Relaxed structures: Bi3SbSe3Te3

In a sheet of Bi3SbSe3Te3, one Se atom in 6 (next to 3 Bi) was replaced by As, Br or I. All runs used one cell of 20 atoms, in which the atoms and the in-plane lattice relaxed.

A sheet of Bi3SbSe3Te3, relaxed in r2SCAN:
20
Lattice="7.3805 -4.2532 0 -0.0034 8.5123 0 0 0 20.2783" pbc="T T F"
Te 4.948 0.002 6.469
Te 4.946 4.258 6.469
Se 1.212 2.129 6.596
Se 1.211 6.385 6.596
Bi 2.398 0.001 8.071
Bi 2.396 4.257 8.071
Bi 6.218 -2.126 8.274
Bi 6.217 2.131 8.274
Se 7.361 0.003 10.206
Te 3.673 2.13 10.175
Se 7.359 4.259 10.206
Te 3.671 6.386 10.175
Bi 5.03 0.002 12.109
Bi 5.029 4.258 12.109
Sb 1.126 2.129 12.194
Sb 1.125 6.385 12.194
Se 6.242 -2.126 13.679
Se 6.24 2.131 13.679
Te 2.374 0.001 13.833
Te 2.373 4.257 13.833

A sheet of Bi3SbSe3Te3, relaxed in PBE:
20
Lattice="7.422 -4.2777 0 -0.0034 8.5613 0 0 0 20.2783" pbc="T T F"
Te 4.976 0.002 6.453
Te 4.974 4.283 6.453
Se 1.217 2.141 6.579
Se 1.216 6.421 6.579
Bi 2.405 0.001 8.085
Bi 2.404 4.282 8.085
Bi 6.256 -2.138 8.257
Bi 6.254 2.143 8.257
Se 7.417 0.003 10.205
Te 3.692 2.142 10.18
Se 7.415 4.284 10.205
Te 3.69 6.422 10.18
Bi 5.05 0.002 12.143
Bi 5.048 4.283 12.143
Sb 1.134 2.141 12.164
Sb 1.133 6.421 12.164
Se 6.278 -2.138 13.704
Se 6.277 2.143 13.704
Te 2.386 0.001 13.836
Te 2.384 4.282 13.836

As substituting for Se (next to 3 Bi) in a sheet of Bi3SbSe3Te3, 1 in 6, spin-polarized, relaxed in r2SCAN:
20
Lattice="7.3618 -4.2334 0 -0.0033 8.4725 0 0 0 20.2783" pbc="T T F"
Te 4.913 0.04 6.45
Te 4.912 4.2 6.45
As 1.167 2.119 6.498
Se 1.176 6.355 6.597
Bi 2.329 0.065 8.022
Bi 2.327 4.173 8.022
Bi 6.212 -2.116 8.088
Bi 6.196 2.121 8.335
Te 3.661 2.12 10.209
Te 3.682 -2.117 10.265
Se 0.007 4.292 10.27
Se 0.005 8.417 10.27
Bi 5.016 -0.002 12.139
Bi 5.014 4.242 12.139
Sb 1.164 6.355 12.085
Sb 1.135 2.119 12.269
Se 6.247 -2.116 13.736
Se 6.319 2.121 13.658
Te 2.371 -0.008 13.854
Te 2.369 4.246 13.854

As substituting for Se (next to 3 Bi) in a sheet of Bi3SbSe3Te3, 1 in 6, spin-polarized, relaxed in PBE:
20
Lattice="7.4138 -4.2531 0 -0.0034 8.512 0 0 0 20.2783" pbc="T T F"
Te 4.953 0.036 6.439
Te 4.951 4.224 6.439
As 1.181 2.128 6.492
Se 1.184 6.384 6.581
Bi 2.355 0.061 8.031
Bi 2.354 4.197 8.031
Bi 6.27 -2.126 8.122
Bi 6.241 2.13 8.304
Te 3.686 2.129 10.208
Se 0.004 4.284 10.254
Te 3.7 6.385 10.255
Se 0.002 8.484 10.254
Sb 1.172 6.384 12.111
Bi 5.047 -0.005 12.16
Sb 1.139 2.128 12.208
Bi 5.046 4.265 12.16
Se 6.301 -2.126 13.746
Se 6.338 2.131 13.694
Te 2.383 0.002 13.861
Te 2.381 4.255 13.861

Br substituting for Se (next to 3 Bi) in a sheet of Bi3SbSe3Te3, 1 in 6, spin-polarized, relaxed in r2SCAN:
20
Lattice="7.3962 -4.3684 0 -0.0034 8.7427 0 0 0 20.2783" pbc="T T F"
Br 1.254 2.186 6.442
Te 4.996 -0.025 6.565
Te 4.994 4.4 6.565
Se 1.285 6.558 6.667
Bi 2.455 -0.082 8.121
Bi 2.453 4.455 8.121
Bi 6.249 2.188 8.334
Bi 6.21 -2.183 8.389
Te 3.678 6.558 10.076
Se 7.36 0.019 10.217
Te 3.676 2.187 10.155
Se 7.358 4.358 10.217
Bi 5.027 0.035 12.11
Bi 5.025 4.34 12.11
Sb 1.097 2.186 12.152
Sb 1.108 6.557 12.225
Se 6.206 -2.183 13.595
Se 6.226 2.188 13.627
Te 2.332 0.036 13.762
Te 2.33 4.337 13.762

Br substituting for Se (next to 3 Bi) in a sheet of Bi3SbSe3Te3, 1 in 6, spin-polarized, relaxed in PBE:
20
Lattice="7.4861 -4.373 0 -0.0035 8.752 0 0 0 20.2783" pbc="T T F"
Te 5.029 -0.023 6.548
Br 1.249 2.188 6.464
Te 5.027 4.403 6.548
Se 1.282 6.564 6.665
Bi 2.467 -0.077 8.162
Bi 2.465 4.455 8.162
Bi 6.318 2.19 8.297
Bi 6.262 -2.186 8.356
Te 3.724 6.565 10.093
Se 7.469 0.013 10.202
Te 3.73 2.189 10.166
Se 7.467 4.369 10.202
Sb 1.124 2.188 12.097
Bi 5.093 0.032 12.158
Bi 5.091 4.348 12.158
Sb 1.121 6.564 12.171
Se 6.312 -2.186 13.614
Te 2.378 0.026 13.748
Se 6.326 2.19 13.653
Te 2.376 4.352 13.748

I substituting for Se (next to 3 Bi) in a sheet of Bi3SbSe3Te3, 1 in 6, spin-polarized, relaxed in r2SCAN:
20
Lattice="7.4077 -4.3887 0 -0.0035 8.7831 0 0 0 20.2783" pbc="T T F"
I 1.252 2.196 6.191
Te 5.005 -0.025 6.593
Te 5.004 4.42 6.593
Se 1.29 6.588 6.692
Bi 2.469 -0.096 8.146
Bi 2.467 4.49 8.146
Bi 6.213 -2.193 8.404
Bi 6.261 2.198 8.363
Te 3.691 6.589 10.1
Se 7.368 0.019 10.224
Te 3.681 2.197 10.166
Se 7.366 4.378 10.224
Bi 5.037 0.04 12.123
Bi 5.036 4.356 12.123
Sb 1.095 2.196 12.154
Sb 1.106 6.588 12.229
Se 6.209 -2.193 13.594
Se 6.239 2.198 13.635
Te 2.331 0.033 13.755
Te 2.329 4.361 13.755

I substituting for Se (next to 3 Bi) in a sheet of Bi3SbSe3Te3, 1 in 6, spin-polarized, relaxed in PBE:
20
Lattice="7.4814 -4.4039 0 -0.0035 8.8138 0 0 0 20.2783" pbc="T T F"
I 1.254 2.204 6.218
Te 5.038 -0.024 6.578
Te 5.037 4.435 6.578
Se 1.29 6.611 6.686
Bi 2.481 -0.093 8.176
Bi 2.479 4.501 8.176
Bi 6.321 2.206 8.327
Bi 6.255 -2.201 8.389
Te 3.723 6.612 10.12
Se 7.461 0.012 10.212
Te 3.719 2.205 10.17
Se 7.459 4.401 10.212
Sb 1.118 2.204 12.102
Bi 5.089 0.038 12.16
Bi 5.087 4.373 12.16
Sb 1.115 6.611 12.192
Se 6.285 -2.201 13.608
Te 2.367 0.028 13.743
Se 6.313 2.206 13.661
Te 2.366 4.381 13.743
